Relaxed structures from a DFT study of interstitial O in GaAs (F-43m)

They can include metastable forms, forms that only their symmetry keeps from distorting, and reference structures, such as a clean host or a free molecule. Many lattices were held, and may come from another functional.

A supercell with the defect (32 As, 32 Ga and 1 O atoms, charge -2), relaxed in r2SCAN:
65
Lattice="0 11.3437 0 -11.3437 0 0 0 0 11.3437" pbc="T T T"
Ga -2.886 2.85 0.011
Ga -5.703 5.641 0.038
Ga -0.012 5.724 0.011
Ga -8.495 8.459 0.011
Ga -2.804 8.541 0.038
Ga -5.621 11.333 0.011
As -7.169 4.175 1.337
As -1.338 10.007 1.337
As -1.416 4.254 1.416
As -4.253 7.091 1.41
As -7.091 9.929 1.415
As -4.254 1.419 1.454
As -9.925 7.091 1.454
As -9.925 1.419 1.553
Ga -5.703 2.877 2.803
Ga -8.468 5.641 2.803
Ga -2.84 5.678 2.839
Ga -5.667 8.505 2.839
Ga -0.039 8.541 2.803
Ga -2.804 11.306 2.803
Ga -0.012 2.85 2.885
Ga -8.495 11.333 2.886
As -7.052 1.419 4.253
As -1.455 1.419 4.253
As -4.253 4.248 4.253
As -9.925 4.292 4.253
As -7.097 7.091 4.253
As -1.41 7.091 4.253
As -9.925 9.89 4.253
As -4.254 9.934 4.253
Ga -8.495 2.85 5.62
Ga -0.012 11.333 5.62
Ga -2.804 2.877 5.703
Ga -0.039 5.641 5.703
Ga -5.667 5.678 5.666
Ga -8.468 8.541 5.703
Ga -2.84 8.505 5.666
Ga -5.703 11.306 5.703
As -9.925 1.419 6.952
As -4.254 1.419 7.052
As -7.09 4.254 7.09
As -9.925 7.091 7.052
As -4.253 7.091 7.096
As -1.416 9.928 7.09
As -1.338 4.176 7.168
As -7.169 10.006 7.168
Ga -5.621 2.85 8.494
Ga -2.804 5.641 8.467
Ga -8.495 5.724 8.494
Ga -5.703 8.541 8.468
Ga -0.012 8.459 8.494
Ga -2.886 11.333 8.494
Ga -8.733 0.227 8.732
Ga -11.116 2.61 8.734
O -9.925 1.419 9.925
As -6.953 1.419 9.924
As -1.554 1.419 9.925
As -4.254 4.292 9.925
As -9.925 4.392 9.925
As -7.052 7.091 9.925
As -1.455 7.091 9.925
As -9.925 9.791 9.925
As -4.253 9.89 9.925
Ga -11.117 0.227 11.117
Ga -8.734 2.61 11.116

A supercell with the defect (108 As, 108 Ga and 1 O atoms, charge -2), relaxed in r2SCAN:
217
Lattice="0 17.0155 0 -17.0155 0 0 0 0 17.0155" pbc="T T T"
Ga -5.67 0.001 0.001
Ga -8.511 2.837 0.001
Ga -2.889 2.85 0.013
Ga -11.384 5.634 0.047
Ga -0.014 5.725 0.014
Ga -14.181 8.506 0.001
Ga -8.512 8.505 0.006
Ga -5.668 11.349 0.005
Ga -0.001 11.347 0.001
Ga -14.167 14.128 0.013
Ga -2.797 14.221 0.042
Ga -11.292 17.004 0.014
As -12.848 4.169 1.337
As -1.331 15.687 1.331
As -9.916 1.427 1.443
As -4.266 1.411 1.442
As -1.413 4.249 1.414
As -7.091 4.257 1.422
As -15.59 7.101 1.443
As -9.933 7.084 1.417
As -4.256 7.091 1.421
As -12.761 9.926 1.422
As -7.09 9.927 1.421
As -1.421 9.926 1.421
As -15.607 12.751 1.442
As -9.927 12.762 1.421
As -4.247 12.771 1.414
As -12.768 15.604 1.414
As -7.091 15.596 1.421
As -15.599 1.418 1.561
Ga -8.503 0.005 2.844
Ga -5.678 2.833 2.844
Ga -11.382 2.88 2.8
Ga -14.137 5.636 2.8
Ga -8.515 5.673 2.838
Ga -2.829 5.665 2.829
Ga -17.013 8.514 2.843
Ga -11.345 8.503 2.838
Ga -5.672 8.509 2.838
Ga -14.184 11.339 2.844
Ga -8.509 11.346 2.838
Ga -2.836 11.352 2.836
Ga -11.352 14.188 2.829
Ga -5.665 14.181 2.836
Ga -0.042 14.221 2.797
Ga -2.797 16.976 2.797
Ga -0.013 2.85 2.889
Ga -14.167 17.004 2.89
As -1.414 12.771 4.247
As -4.247 15.603 4.247
As -12.738 1.427 4.267
As -7.091 1.419 4.266
As -1.442 1.411 4.266
As -15.59 4.279 4.267
As -9.933 4.251 4.251
As -4.256 4.256 4.256
As -12.766 7.085 4.251
As -7.092 7.091 4.256
As -1.421 7.091 4.256
As -15.599 9.926 4.266
As -9.927 9.926 4.256
As -4.254 9.928 4.255
As -12.761 12.762 4.256
As -7.089 12.763 4.255
As -15.606 15.575 4.267
As -9.927 15.597 4.256
Ga -11.338 0.005 5.679
Ga 0 0.001 5.67
Ga -14.181 2.837 5.671
Ga -8.512 2.84 5.671
Ga -2.843 2.833 5.679
Ga -17.013 5.679 5.679
Ga -11.345 5.672 5.668
Ga -5.672 5.674 5.673
Ga -14.177 8.505 5.671
Ga -8.509 8.508 5.673
Ga -2.838 8.509 5.672
Ga -11.344 11.345 5.673
Ga -5.672 11.346 5.672
Ga -0.005 11.349 5.669
Ga -14.184 14.174 5.679
Ga -8.509 14.18 5.672
Ga -2.836 14.181 5.666
Ga -5.668 17.012 5.669
As -15.599 1.419 7.091
As -9.917 1.418 7.092
As -4.266 1.419 7.091
As -12.761 4.256 7.093
As -7.092 4.257 7.092
As -1.422 4.257 7.091
As -15.599 7.1 7.092
As -9.928 7.09 7.091
As -4.255 7.091 7.092
As -12.761 9.926 7.092
As -7.091 9.927 7.091
As -1.421 9.927 7.091
As -15.599 12.752 7.091
As -9.927 12.762 7.092
As -4.254 12.763 7.089
As -12.761 15.596 7.091
As -7.09 15.597 7.09
As -1.421 15.596 7.091
Ga -14.181 0.001 8.511
Ga -2.843 0.005 8.503
Ga -11.339 2.832 8.505
Ga -5.67 2.84 8.513
Ga -0.001 2.837 8.511
Ga -14.186 5.678 8.505
Ga -8.51 5.673 8.511
Ga -2.838 5.673 8.515
Ga -11.345 8.507 8.511
Ga -5.673 8.508 8.51
Ga -0.006 8.505 8.512
Ga -14.177 11.347 8.513
Ga -8.509 11.345 8.51
Ga -2.838 11.346 8.509
Ga -17.013 14.174 8.503
Ga -11.345 14.18 8.515
Ga -5.672 14.18 8.509
Ga -8.512 17.011 8.512
As -12.74 1.409 9.918
As -7.092 1.418 9.917
As -1.443 1.427 9.916
As -15.609 4.277 9.918
As -9.928 4.255 9.928
As -4.25 4.251 9.933
As -12.763 7.09 9.928
As -7.091 7.09 9.928
As -1.417 7.084 9.933
As -15.599 9.925 9.917
As -9.928 9.927 9.928
As -4.255 9.926 9.927
As -12.766 12.767 9.933
As -7.092 12.762 9.927
As -1.421 12.762 9.927
As -15.59 15.574 9.916
As -9.933 15.601 9.933
As -4.256 15.597 9.927
Ga -5.679 0.005 11.338
Ga -14.169 2.849 11.295
Ga -8.504 2.832 11.339
Ga -5.668 5.672 11.345
Ga -14.186 8.513 11.34
Ga -8.511 8.507 11.345
Ga -2.838 8.503 11.345
Ga -17.013 11.338 11.338
Ga -11.345 11.35 11.345
Ga -5.672 11.345 11.344
Ga -8.515 14.18 11.345
Ga -0.014 17.004 11.292
Ga -2.8 2.88 11.382
Ga -0.047 5.634 11.384
Ga -11.353 5.664 11.353
Ga -14.137 14.218 11.382
Ga -2.829 14.188 11.353
Ga -11.383 16.971 11.384
As -15.6 1.417 12.624
As -9.917 1.409 12.74
As -4.267 1.427 12.739
As -15.608 7.1 12.741
As -15.59 12.75 12.739
As -12.769 4.248 12.769
As -1.337 4.169 12.849
As -7.093 4.256 12.762
As -9.928 7.09 12.763
As -4.25 7.085 12.767
As -12.762 9.925 12.762
As -7.092 9.926 12.762
As -1.422 9.926 12.761
As -9.933 12.767 12.767
As -4.256 12.762 12.762
As -7.091 15.596 12.761
As -1.414 15.604 12.768
As -12.848 15.681 12.848
Ga -2.8 5.635 14.138
Ga -11.382 14.218 14.138
Ga -8.511 0.001 14.181
Ga -11.294 2.848 14.169
Ga -5.671 2.837 14.181
Ga -14.169 5.723 14.169
Ga -8.505 5.678 14.186
Ga -11.34 8.513 14.186
Ga -5.671 8.505 14.178
Ga -0.001 8.506 14.181
Ga -14.181 11.347 14.181
Ga -8.513 11.347 14.178
Ga -2.844 11.339 14.184
Ga -0.013 14.128 14.167
Ga -5.679 14.174 14.184
Ga -2.889 17.004 14.167
Ga -14.41 0.228 14.41
Ga -16.789 2.607 14.41
O -15.6 1.417 15.6
As -12.624 1.417 15.6
As -7.091 1.419 15.599
As -1.561 1.418 15.599
As -9.918 4.277 15.609
As -4.267 4.279 15.59
As -15.6 4.393 15.6
As -12.74 7.1 15.609
As -7.092 7.1 15.6
As -1.443 7.101 15.591
As -15.599 9.926 15.599
As -9.917 9.925 15.599
As -4.266 9.926 15.599
As -12.738 12.75 15.59
As -7.091 12.752 15.599
As -1.442 12.751 15.607
As -15.599 15.456 15.599
As -9.916 15.574 15.591
As -4.266 15.575 15.607
Ga -16.786 0.231 16.786
Ga -14.41 2.607 16.789
Ga -5.679 5.679 17.013
Ga -2.843 8.514 17.013
Ga -11.338 11.338 17.013
Ga -8.503 14.174 17.013

A supercell with the defect (32 As, 32 Ga and 1 O atoms, charge -2), relaxed in HSE06 with r2SCAN's correction to the forces for the k-mesh:
65
Lattice="0 11.3332 0 -11.3332 0 0 0 0 11.3332" pbc="T T T"
Ga -2.888 2.848 0.018
Ga -5.703 5.637 0.044
Ga -0.017 5.719 0.018
Ga -8.492 8.452 0.018
Ga -2.806 8.533 0.045
Ga -5.622 11.323 0.018
As -7.167 4.173 1.342
As -1.342 9.998 1.342
As -1.42 4.252 1.421
As -4.254 7.086 1.414
As -7.088 9.92 1.421
As -4.254 1.419 1.458
As -9.92 7.086 1.458
As -9.92 1.42 1.556
Ga -5.703 2.875 2.807
Ga -8.465 5.637 2.807
Ga -2.843 5.673 2.843
Ga -5.667 8.497 2.843
Ga -0.044 8.534 2.807
Ga -2.807 11.296 2.807
Ga -0.017 2.848 2.888
Ga -8.492 11.323 2.888
As -7.051 1.419 4.255
As -1.457 1.419 4.255
As -4.254 4.245 4.255
As -9.921 4.289 4.255
As -7.095 7.086 4.255
As -1.413 7.086 4.255
As -9.921 9.883 4.255
As -4.254 9.926 4.255
Ga -8.492 2.848 5.622
Ga -0.017 11.323 5.622
Ga -2.806 2.875 5.704
Ga -0.044 5.637 5.704
Ga -5.667 5.673 5.667
Ga -8.466 8.534 5.704
Ga -2.843 8.497 5.668
Ga -5.703 11.296 5.704
As -9.92 1.419 6.954
As -4.254 1.419 7.051
As -7.088 4.252 7.089
As -9.92 7.086 7.051
As -4.254 7.086 7.096
As -1.42 9.92 7.088
As -1.341 4.173 7.168
As -7.167 9.999 7.167
Ga -5.621 2.848 8.493
Ga -2.806 5.637 8.466
Ga -8.492 5.718 8.493
Ga -5.703 8.534 8.466
Ga -0.017 8.452 8.492
Ga -2.887 11.323 8.493
Ga -8.73 0.227 8.731
Ga -11.111 2.608 8.732
O -9.921 1.418 9.922
As -6.953 1.419 9.921
As -1.555 1.42 9.921
As -4.254 4.289 9.921
As -9.921 4.387 9.922
As -7.051 7.086 9.921
As -1.457 7.086 9.921
As -9.92 9.785 9.921
As -4.254 9.883 9.921
Ga -11.112 0.228 11.112
Ga -8.731 2.609 11.112

A supercell with the defect (32 As, 32 Ga and 1 O atoms, charge -2), relaxed in PBEsol with r2SCAN's correction to the forces for the k-mesh:
65
Lattice="0 11.3667 0 -11.3667 0 0 0 0 11.3667" pbc="T T T"
Ga -2.901 2.858 0.02
Ga -5.722 5.651 0.05
Ga -0.019 5.74 0.02
Ga -8.516 8.473 0.019
Ga -2.812 8.562 0.047
Ga -5.634 11.355 0.019
As -7.2 4.173 1.337
As -1.331 10.042 1.331
As -1.423 4.264 1.424
As -4.266 7.108 1.417
As -7.11 9.95 1.424
As -4.267 1.424 1.467
As -9.95 7.107 1.467
As -9.95 1.424 1.564
Ga -5.722 2.886 2.814
Ga -8.488 5.651 2.814
Ga -0.047 8.562 2.812
Ga -2.811 11.327 2.812
Ga -0.019 2.858 2.902
Ga -2.85 5.69 2.851
Ga -5.684 8.523 2.851
Ga -8.516 11.355 2.901
As -7.067 1.423 4.268
As -1.466 1.424 4.268
As -9.95 4.306 4.268
As -4.266 4.257 4.267
As -7.116 7.107 4.267
As -1.416 7.108 4.266
As -9.95 9.908 4.268
As -4.265 9.957 4.266
Ga -8.515 2.858 5.635
Ga -0.018 11.355 5.635
Ga -2.813 2.886 5.723
Ga -5.684 5.69 5.684
Ga -0.049 5.651 5.723
Ga -2.85 8.523 5.684
Ga -8.488 8.56 5.723
Ga -5.722 11.324 5.722
As -9.95 1.424 6.971
As -4.267 1.423 7.068
As -7.109 4.264 7.11
As -9.95 7.106 7.068
As -4.266 7.107 7.117
As -1.423 9.95 7.11
As -1.336 4.173 7.201
As -7.199 10.037 7.2
Ga -5.635 2.858 8.516
Ga -8.515 5.738 8.516
Ga -2.813 5.651 8.489
Ga -0.018 8.473 8.516
Ga -5.722 8.56 8.489
Ga -2.901 11.355 8.517
Ga -8.75 0.223 8.751
Ga -11.148 2.621 8.753
O -9.95 1.423 9.95
As -6.971 1.424 9.95
As -1.563 1.424 9.951
As -4.267 4.306 9.951
As -9.95 4.403 9.951
As -7.067 7.106 9.951
As -1.466 7.107 9.95
As -9.95 9.811 9.95
As -4.267 9.908 9.951
Ga -11.148 0.226 11.148
Ga -8.752 2.621 11.15
